Relaxed structures: Ti5Ir

In Ti5Ir, every Ir atom was replaced by Co or Au. Each began in the structure of Ti5Ir, and the atoms and the lattice relaxed within its symmetry.

Ti5Ir (P4/mmm), relaxed in PBEsol:
{"group": "P4/mmm", "cell": {"a": 3.016, "c": 10.46}, "sites": [["Ir", "1d", 0.5, 0.5, 0.5], ["Ti", "1a", 0, 0, 0], ["Ti", "2g", 0, 0, 0.3483], ["Ti", "2h", 0.5, 0.5, 0.1793]]}

Ti5Ir (P4/mmm), relaxed in HSEsol:
{"group": "P4/mmm", "cell": {"a": 2.984, "c": 10.715}, "sites": [["Ir", "1d", 0.5, 0.5, 0.5], ["Ti", "1a", 0, 0, 0], ["Ti", "2g", 0, 0, 0.3505], ["Ti", "2h", 0.5, 0.5, 0.1828]]}

Ti5Ir (P4/mmm), relaxed in HSE06:
{"group": "P4/mmm", "cell": {"a": 3.001, "c": 10.88}, "sites": [["Ir", "1d", 0.5, 0.5, 0.5], ["Ti", "1a", 0, 0, 0], ["Ti", "2g", 0, 0, 0.3514], ["Ti", "2h", 0.5, 0.5, 0.1836]]}

Ti5Co (P4/mmm), spin-polarized, relaxed in PBEsol:
{"group": "P4/mmm", "cell": {"a": 2.932, "c": 10.637}, "sites": [["Co", "1d", 0.5, 0.5, 0.5], ["Ti", "1a", 0, 0, 0], ["Ti", "2g", 0, 0, 0.3614], ["Ti", "2h", 0.5, 0.5, 0.186]]}

Ti5Co (P4/mmm), spin-polarized, relaxed in HSEsol:
{"group": "P4/mmm", "cell": {"a": 2.943, "c": 10.783}, "sites": [["Co", "1d", 0.5, 0.5, 0.5], ["Ti", "1a", 0, 0, 0], ["Ti", "2g", 0, 0, 0.3606], ["Ti", "2h", 0.5, 0.5, 0.1857]]}

Ti5Au (P4/mmm), relaxed in HSEsol:
{"group": "P4/mmm", "cell": {"a": 2.905, "c": 11.857}, "sites": [["Au", "1d", 0.5, 0.5, 0.5], ["Ti", "1a", 0, 0, 0], ["Ti", "2g", 0, 0, 0.3352], ["Ti", "2h", 0.5, 0.5, 0.1732]]}

Ti5Au (P4/mmm), relaxed in HSE06:
{"group": "P4/mmm", "cell": {"a": 2.933, "c": 11.963}, "sites": [["Au", "1d", 0.5, 0.5, 0.5], ["Ti", "1a", 0, 0, 0], ["Ti", "2g", 0, 0, 0.3353], ["Ti", "2h", 0.5, 0.5, 0.1736]]}
